Orthorhombic IrGeP from first principles

The starting structure is a calculated one from the Alexandria database (agm001002718).

Method
r2SCAN: meta-GGA DFT (our DFT code), gave the structure
HSE06: hybrid DFT (our DFT code), relaxed for itself
PBEsol: plane-wave DFT (our DFT code), relaxed for itself
PET-OMat-S: machine-learned potential, relaxed for itself

Computing times, on virtual CPUs of a shared AMD EPYC server
Method | k-points | One run
r2SCAN (our DFT code) | 9×5×5 | 46 s on 1 CPU
r2SCAN (VASP) | 9×5×5 | not given
PBEsol (our DFT code) | 9×5×5 | 29 s on 1 CPU
r2SCAN+SOC (our DFT code) | 9×5×5 | 98 s on 1 CPU
HSE06 (our DFT code) | 5×3×3 | 43 s on 1 CPU
HISS (our DFT code) | 5×3×3 | 51 s on 1 CPU
PET-OMat-S | n/a | under 1 s on 1 CPU
One run is the wall time to compute the 6-atom cell from scratch, at fixed geometry with those k-points, plus any analysis of its bands, orbitals and charges, which differs between methods. Semilocal runs correct the energies, forces and stresses of HSE06 (our DFT code) and HISS (our DFT code) for a coarse k-mesh, and a single run's time leaves them out.

Spin-orbit coupling is left out of the properties listed below, though the crystal holds Ir. The formation energy's elemental references include orthorhombic P. The HSE06 k-mesh is coarse, which can put its gap about 0.1 eV off.

Properties
Property | r2SCAN | HSE06 | PBEsol | PET-OMat-S
Band gap (eV) | 0.17 | 0.48 | 0.00 | n/a
Formation energy (eV/atom) | −0.536 | −0.642 | −0.543 | −0.496
Volume per atom (Å³) | 15.92 | 15.69 | 15.69 | 16.25
Bulk modulus (GPa) | n/a | n/a | 186 | 162
Harmonic-mean electron mass (m_e) | n/a | 0.653 | n/a | n/a
Harmonic-mean hole mass (m_e) | n/a | 0.19 | n/a | n/a
Shear modulus (GPa) | n/a | n/a | 120 | 100
Debye temperature from elasticity (K) | n/a | n/a | 447 | 411
Highest TO phonon at Γ (cm⁻¹) | n/a | n/a | 461 | 452

GAM in the program VASP disagrees on the formation energy, giving −0.280 eV/atom. The hybrid HISS in our DFT code disagrees on the band gap, giving 0.73 eV.

Stability
At 0 K, PBEsol finds no imaginary vibration at the zone centre.

Structure
data_IrGeP
_symmetry_space_group_name_H-M 'Pmn21'
_symmetry_Int_Tables_number 31
_cell_length_a 2.905
_cell_length_b 5.387
_cell_length_c 6.102
_cell_angle_alpha 90
_cell_angle_beta 90
_cell_angle_gamma 90
loop_
_atom_site_label
_atom_site_fract_x
_atom_site_fract_y
_atom_site_fract_z
P1 0 0.9184 0.3672
Ge1 0 0.5901 0.6271
Ir1 0 0.7734 0.9994